Mg3Y4Fe2 (P2/m)

The starting structure is a calculated one from the Open Quantum Materials Database.

Method
Structure relaxed by r2SCAN in our DFT code. Relaxed separately: the hybrid HSE06 (our DFT code), PBEsol (our DFT code) and the machine-learned potential MACE-MPA-0.

Computing times, on virtual CPUs of a shared Intel Xeon server
Method | k-points | One run
r2SCAN (our DFT code) | 4×8×4 | 3.1 min on 1 CPU
PBEsol (our DFT code) | 4×8×4 | 2.7 min on 1 CPU
r2SCAN+SOC (VASP) | 4×8×4 | not given
MS-B86bl (VASP) | 4×8×4 | not given
r2SCAN (our DFT code, second run) | 4×8×4 | 2.1 min on 2 CPUs
HSE06 (our DFT code) | 4×8×4 | 2.7 min on 12 CPUs
MACE-MPA-0 | n/a | under 1 s on 1 CPU
PBEsol+DMFT (w2dynamics) | 10×6×4 | not given
One run is the wall time to compute the 9-atom cell from scratch, at fixed geometry with those k-points, plus any analysis of its bands, orbitals and charges, which differs between methods. DMFT's k-points and times are for primitive cells, which can have fewer atoms, and one run covers its bands and all the iterations of its loop.

r2SCAN tends to overstate a metal's moments. HSE06 tends to make a metal's bands too wide and its moments too large, so a GGA is often nearer to measurement. The density of states is a broadened average over interpolated bands, and can be 20% or more from the value at the Fermi level itself. Bulk Mg3Y4Fe2 was computed with parallel spins. At its relaxed geometry under PBEsol, one antiparallel start ends within 15 meV per magnetic atom, so the true order is left open. That test may not hold for r2SCAN, which finds much larger moments.

Properties
Property | r2SCAN | HSE06 | PBEsol | MACE-MPA-0
Formation energy (eV/atom) | −0.018 | −0.027 | −0.045 | −0.041
Spin moment per atom (μB) | 0.34 | 0.40 | 0.25 | n/a
Volume per atom (Å³) | 24.76 | 25.49 | 23.39 | 24.69
Bulk modulus (GPa) | 45 | n/a | 48 | 40
Density of states at E_F (states/eV per atom) | 0.78 | 0.53 | 1.01 | n/a
Shear modulus (GPa) | 24 | n/a | 23 | 23
Debye temperature from elasticity (K) | 277 | n/a | 273 | 273
Highest phonon at Γ (cm⁻¹) | n/a | n/a | 291 | 247

It has no band gap in r2SCAN. It has none in HSE06 either. Dynamical mean-field theory (PBEsol+DMFT in w2dynamics; U = 6.6 eV and J = 0.82 eV on Fe d) describes the paramagnet at 600 K. Such results depend on U and J. The paramagnet is a metal whose quasiparticles are damped, so its mass enhancement is rough. It has a mass enhancement of 2.0 and unscreened d moments of up to 1.2 μB.

Stability
At 0 K, PBEsol finds no imaginary vibration at the zone centre.

Structure
{"space_group": "P2/m (No. 10)", "abc_angstrom": [7.561, 3.78, 8.273], "angles": [90, 109.53, 90], "sites": [["Mg", "1b", 0, 0.5, 0], ["Mg", "2n", 0.2911, 0.5, 0.5041], ["Fe", "2n", 0.6401, 0.5, 0.0977], ["Y", "2m", 0.0916, 0, 0.725], ["Y", "2m", 0.3909, 0, 0.1855]]}